Relaxed structures: Ba2Ir2CoRhB4

In Ba2Ir2CoRhB4, every Co atom was replaced by Cu, Ag or Au. Each began in the structure of Ba2Ir2CoRhB4, and the atoms and the lattice relaxed within its symmetry.

Ba2Ir2CoRhB4 (C222), relaxed in PBEsol (our DFT code):
{"group": "C222", "cell": {"a": 5.417, "b": 11.291, "c": 5.416}, "sites": [["B", "8l", 0.2426, 0.4303, 0.2573], ["Ba", "4k", 0.25, 0.25, 0.7492], ["Co", "2c", 0, 0.5, 0.5], ["Ir", "2b", 0, 0.5, 0], ["Ir", "2d", 0, 0, 0.5], ["Rh", "2a", 0, 0, 0]]}

Ba2Ir2CoRhB4 (C222), relaxed in rev-vdW-DF2 (VASP):
{"group": "C222", "cell": {"a": 5.456, "b": 11.313, "c": 5.456}, "sites": [["B", "8l", 0.2427, 0.4297, 0.2572], ["Ba", "4k", 0.25, 0.25, 0.749], ["Co", "2c", 0, 0.5, 0.5], ["Ir", "2b", 0, 0.5, 0], ["Ir", "2d", 0, 0, 0.5], ["Rh", "2a", 0, 0, 0]]}

Ba2Ir2CoRhB4 (C222), relaxed in SCAN+rVV10 (VASP):
{"group": "C222", "cell": {"a": 5.419, "b": 11.366, "c": 5.415}, "sites": [["B", "8l", 0.243, 0.4318, 0.257], ["Ba", "4k", 0.25, 0.25, 0.7494], ["Co", "2c", 0, 0.5, 0.5], ["Ir", "2b", 0, 0.5, 0], ["Ir", "2d", 0, 0, 0.5], ["Rh", "2a", 0, 0, 0]]}

Ba2Ir2CuRhB4 (C222), relaxed in PBEsol (our DFT code):
{"group": "C222", "cell": {"a": 5.398, "b": 11.507, "c": 5.395}, "sites": [["B", "8l", 0.2461, 0.0759, 0.2459], ["Ba", "4k", 0.25, 0.25, 0.7494], ["Cu", "2c", 0, 0.5, 0.5], ["Ir", "2b", 0, 0.5, 0], ["Ir", "2d", 0, 0, 0.5], ["Rh", "2a", 0, 0, 0]]}

Ba2Ir2CuRhB4 (C222), relaxed in r2SCAN+rVV10 (our DFT code):
{"group": "C222", "cell": {"a": 5.417, "b": 11.619, "c": 5.414}, "sites": [["B", "8l", 0.2457, 0.0748, 0.2456], ["Ba", "4k", 0.25, 0.25, 0.7492], ["Cu", "2c", 0, 0.5, 0.5], ["Ir", "2b", 0, 0.5, 0], ["Ir", "2d", 0, 0, 0.5], ["Rh", "2a", 0, 0, 0]]}

Ba2Ir2CuRhB4 (C222), relaxed in SCAN+rVV10 (VASP):
{"group": "C222", "cell": {"a": 5.406, "b": 11.561, "c": 5.402}, "sites": [["B", "8l", 0.2468, 0.0738, 0.2467], ["Ba", "4k", 0.25, 0.25, 0.7493], ["Cu", "2c", 0, 0.5, 0.5], ["Ir", "2b", 0, 0.5, 0], ["Ir", "2d", 0, 0, 0.5], ["Rh", "2a", 0, 0, 0]]}

Ba2Ir2AgRhB4 (C222), relaxed in PBEsol (our DFT code):
{"group": "C222", "cell": {"a": 5.463, "b": 11.59, "c": 5.46}, "sites": [["Ag", "2c", 0, 0.5, 0.5], ["B", "8l", 0.2349, 0.0802, 0.2351], ["Ba", "4k", 0.25, 0.25, 0.7516], ["Ir", "2b", 0, 0.5, 0], ["Ir", "2d", 0, 0, 0.5], ["Rh", "2a", 0, 0, 0]]}

Ba2Ir2AgRhB4 (C222), relaxed in r2SCAN+rVV10 (our DFT code):
{"group": "C222", "cell": {"a": 5.482, "b": 11.712, "c": 5.48}, "sites": [["Ag", "2c", 0, 0.5, 0.5], ["B", "8l", 0.2341, 0.0794, 0.2343], ["Ba", "4k", 0.25, 0.25, 0.7508], ["Ir", "2b", 0, 0.5, 0], ["Ir", "2d", 0, 0, 0.5], ["Rh", "2a", 0, 0, 0]]}

Ba2Ir2AgRhB4 (C222), relaxed in SCAN+rVV10 (VASP):
{"group": "C222", "cell": {"a": 5.464, "b": 11.662, "c": 5.463}, "sites": [["Ag", "2c", 0, 0.5, 0.5], ["B", "8l", 0.2353, 0.0788, 0.2354], ["Ba", "4k", 0.25, 0.25, 0.7509], ["Ir", "2b", 0, 0.5, 0], ["Ir", "2d", 0, 0, 0.5], ["Rh", "2a", 0, 0, 0]]}

Ba2Ir2RhAuB4 (C222), relaxed in PBEsol (our DFT code):
{"group": "C222", "cell": {"a": 5.453, "b": 11.6, "c": 5.45}, "sites": [["Au", "2c", 0, 0.5, 0.5], ["B", "8l", 0.2356, 0.0815, 0.2358], ["Ba", "4k", 0.25, 0.25, 0.7521], ["Ir", "2b", 0, 0.5, 0], ["Ir", "2d", 0, 0, 0.5], ["Rh", "2a", 0, 0, 0]]}

Ba2Ir2RhAuB4 (C222), relaxed in rev-vdW-DF2 (VASP):
{"group": "C222", "cell": {"a": 5.491, "b": 11.625, "c": 5.489}, "sites": [["Au", "2c", 0, 0.5, 0.5], ["B", "8l", 0.2347, 0.0826, 0.235], ["Ba", "4k", 0.25, 0.25, 0.7515], ["Ir", "2b", 0, 0.5, 0], ["Ir", "2d", 0, 0, 0.5], ["Rh", "2a", 0, 0, 0]]}

Ba2Ir2RhAuB4 (C222), relaxed in r2SCAN+rVV10 (our DFT code):
{"group": "C222", "cell": {"a": 5.472, "b": 11.714, "c": 5.469}, "sites": [["Au", "2c", 0, 0.5, 0.5], ["B", "8l", 0.2351, 0.0804, 0.2353], ["Ba", "4k", 0.25, 0.25, 0.7515], ["Ir", "2b", 0, 0.5, 0], ["Ir", "2d", 0, 0, 0.5], ["Rh", "2a", 0, 0, 0]]}

Ba2Ir2RhAuB4 (C222), relaxed in SCAN+rVV10 (VASP):
{"group": "C222", "cell": {"a": 5.437, "b": 11.691, "c": 5.433}, "sites": [["Au", "2c", 0, 0.5, 0.5], ["B", "8l", 0.2363, 0.0806, 0.2365], ["Ba", "4k", 0.25, 0.25, 0.7517], ["Ir", "2b", 0, 0.5, 0], ["Ir", "2d", 0, 0, 0.5], ["Rh", "2a", 0, 0, 0]]}

Ba2Ir2RhAuB4 (C222), relaxed in HSE06 (our DFT code):
{"group": "C222", "cell": {"a": 5.474, "b": 11.79, "c": 5.471}, "sites": [["Au", "2c", 0, 0.5, 0.5], ["B", "8l", 0.2341, 0.078, 0.2345], ["Ba", "4k", 0.25, 0.25, 0.7531], ["Ir", "2b", 0, 0.5, 0], ["Ir", "2d", 0, 0, 0.5], ["Rh", "2a", 0, 0, 0]]}
